Relaxed structures: Zr2V3Al

One point defect at a time was put into Zr2V3Al: Al vacancy; V-on-Al antisite; V vacancy. The perfect cell has 24 atoms. Its lattice was held, and the atoms relaxed.

Zr2V3Al (R-3m), relaxed in PBEsol+SOC (our DFT code):
{"group": "R-3m", "cell": {"a": 5.023, "c": 13.503}, "sites": [["Al", "3a", 0, 0, 0], ["V", "9d", 0, 0.5, 0.5], ["Zr", "6c", 0, 0, 0.3767]]}

A neutral Al vacancy in Zr2V3Al (R-3m), 24-atom cell, relaxed in r2SCAN (our DFT code):
{"group": "R-3m", "cell": {"a": 10.166, "c": 13.581}, "sites": [["Al", "9e", 0, 0.5, 0], ["V", "18g", 0, 0.2622, 0.5], ["V", "18h", 0.0833, 0.1665, 0.1684], ["Zr", "6c", 0, 0, 0.3784], ["Zr", "18h", 0.0016, 0.5008, 0.3756]]}

A neutral Al vacancy in Zr2V3Al (R-3m), 24-atom cell, relaxed in PBEsol (VASP):
{"group": "R-3m", "cell": {"a": 10.049, "c": 13.509}, "sites": [["Al", "9e", 0, 0.5, 0], ["V", "18g", 0, 0.2591, 0.5], ["V", "18h", 0.0827, 0.1655, 0.1686], ["Zr", "6c", 0, 0, 0.3775], ["Zr", "18h", 0.0006, 0.5003, 0.6238]]}

A neutral Al vacancy in Zr2V3Al (R-3m), 24-atom cell, relaxed in PBEsol+SOC (our DFT code):
{"group": "R-3m", "cell": {"a": 10.046, "c": 13.503}, "sites": [["Al", "9e", 0, 0.5, 0], ["V", "18g", 0, 0.2594, 0.5], ["V", "18h", 0.0829, 0.1657, 0.1684], ["Zr", "6c", 0, 0, 0.3775], ["Zr", "18h", 0.0003, 0.5002, 0.6238]]}

A neutral V-on-Al antisite in Zr2V3Al (R-3m), 24-atom cell, relaxed in r2SCAN (our DFT code):
{"group": "R-3m", "cell": {"a": 10.166, "c": 13.581}, "sites": [["Al", "9e", 0, 0.5, 0], ["V", "3a", 0, 0, 0], ["V", "18g", 0, 0.2394, 0.5], ["V", "18h", 0.0835, 0.167, 0.1632], ["Zr", "6c", 0, 0, 0.371], ["Zr", "18h", 0.0041, 0.502, 0.6225]]}

A neutral V-on-Al antisite in Zr2V3Al (R-3m), 24-atom cell, relaxed in PBEsol (VASP):
{"group": "R-3m", "cell": {"a": 10.049, "c": 13.509}, "sites": [["Al", "9e", 0, 0.5, 0], ["V", "3a", 0, 0, 0], ["V", "18g", 0, 0.2411, 0.5], ["V", "18h", 0.0833, 0.1667, 0.1638], ["Zr", "6c", 0, 0, 0.3719], ["Zr", "18h", 0.0042, 0.5021, 0.6225]]}

A neutral V-on-Al antisite in Zr2V3Al (R-3m), 24-atom cell, relaxed in PBEsol+SOC (our DFT code):
{"group": "R-3m", "cell": {"a": 10.046, "c": 13.503}, "sites": [["Al", "9e", 0, 0.5, 0], ["V", "3a", 0, 0, 0], ["V", "18g", 0, 0.2408, 0.5], ["V", "18h", 0.0833, 0.1667, 0.1638], ["Zr", "6c", 0, 0, 0.3718], ["Zr", "18h", 0.0042, 0.5021, 0.6225]]}

A neutral V vacancy in Zr2V3Al (R-3m), 24-atom cell, relaxed in r2SCAN (our DFT code):
{"group": "C2/m", "cell": {"a": 10.79, "b": 10.166, "c": 7.412, "beta": 94.69}, "sites": [["Al", "4h", 0, 0.2481, 0.5], ["Al", "4i", 0.2445, 0.5, 0.9927], ["V", "2b", 0, 0.5, 0], ["V", "4f", 0.25, 0.25, 0.5], ["V", "8j", 0.1155, 0.3701, 0.2335], ["V", "8j", 0.1369, 0.1279, 0.2619], ["Zr", "4i", 0.1255, 0.5, 0.6171], ["Zr", "4i", 0.1359, 0, 0.6117], ["Zr", "8j", 0.127, 0.2457, 0.8738]]}

A neutral V vacancy in Zr2V3Al (R-3m), 24-atom cell, relaxed in PBEsol (VASP):
{"group": "C2/m", "cell": {"a": 10.713, "b": 10.049, "c": 7.344, "beta": 95.03}, "sites": [["Al", "4h", 0, 0.2479, 0.5], ["Al", "4i", 0.245, 0.5, 0.9929], ["V", "2b", 0, 0.5, 0], ["V", "4f", 0.25, 0.25, 0.5], ["V", "8j", 0.1169, 0.3697, 0.2349], ["V", "8j", 0.1351, 0.1254, 0.2618], ["Zr", "4i", 0.1249, 0.5, 0.6169], ["Zr", "4i", 0.135, 0, 0.6145], ["Zr", "8j", 0.126, 0.2453, 0.875]]}

A neutral V vacancy in Zr2V3Al (R-3m), 24-atom cell, relaxed in PBEsol+SOC (our DFT code):
{"group": "C2/m", "cell": {"a": 10.709, "b": 10.046, "c": 7.342, "beta": 95.01}, "sites": [["Al", "4h", 0, 0.2482, 0.5], ["Al", "4i", 0.2451, 0.5, 0.9923], ["V", "2b", 0, 0.5, 0], ["V", "4f", 0.25, 0.25, 0.5], ["V", "8j", 0.1168, 0.3704, 0.2347], ["V", "8j", 0.1364, 0.1263, 0.2631], ["Zr", "4i", 0.1248, 0.5, 0.6169], ["Zr", "4i", 0.1347, 0, 0.6148], ["Zr", "8j", 0.1258, 0.2452, 0.8754]]}
